Monoclinic Sc8Ir2CuAu3In2 from first principles

This crystal was built from Sc4IrCu2In (R-3m) by replacing 75% of the Cu by Au in an ordered pattern.

Structure relaxed by r2SCAN in our DFT code. Also run on that structure: the hybrid HISS+SOC (our DFT code). Relaxed separately: the hybrid HSE06 (our DFT code) and PBEsol (our DFT code).

Computing times, on virtual CPUs of a shared AMD EPYC server
Method | k-points | One run
r2SCAN (our DFT code) | 6×4×4 | 2.2 min on 2 CPUs
r2SCAN (VASP) | 6×4×4 | not given
PBEsol (our DFT code) | 6×4×4 | 3.1 min on 1 CPU
HISS+SOC (our DFT code) | 6×4×4 | 13 min on 16 CPUs
HSE06 (our DFT code) | 6×4×4 | 2 min on 8 CPUs
One run is the wall time to compute the 16-atom cell from scratch, at fixed geometry with those k-points, plus any analysis of its bands, orbitals and charges, which differs between methods.

HSE06 tends to make a metal's bands too wide and its moments too large, so a GGA is often nearer to measurement. HISS+SOC tends to make a metal's bands too wide and its moments too large, so a GGA is often nearer to measurement. HISS is a doubly range-separated hybrid on PBE, with exact exchange only at middle range. The density of states is a broadened average over interpolated bands, and can be 20% or more from the value at the Fermi level itself.

The crystal is monoclinic (Pm). Its primitive cell in fractional coordinates:
a, b, c = 4.763, 8.254, 8.244 Å; α, β, γ = 109.39°, 90°, 90°
Sc 0 0.1064 0.3373
Sc 0.5 0.6223 0.3465
Sc 0.5 0.3885 0.662
Sc 0 0.881 0.6474
Sc 0.5 0.8666 0.1051
Sc 0 0.37 0.1037
Sc 0 0.634 0.9009
Sc 0.5 0.1328 0.8999
Au 0 0.2351 0.7181
Au 0.5 0.7439 0.7232
Au 0.5 0.2677 0.2882
Cu 0 0.7524 0.272
In 0.5 0.0016 0.498
In 0 0.4973 0.4958
Ir 0 0.9953 0.9947
Ir 0.5 0.5052 0.0072

Method | Formation energy (eV/atom) | Volume per atom (Å³) | Density of states within 0.4 eV of E_F (states/eV per atom)
r2SCAN | −0.787 | 19.11 | 0.58
HSE06 | −0.788 | 19.22 | 0.46
PBEsol | −0.723 | 18.61 | 0.65
HISS+SOC | n/a | n/a | 0.43

It has no band gap in r2SCAN. It has none in HISS+SOC or HSE06 either.

At 0 K, PBEsol finds no imaginary vibration at the zone centre.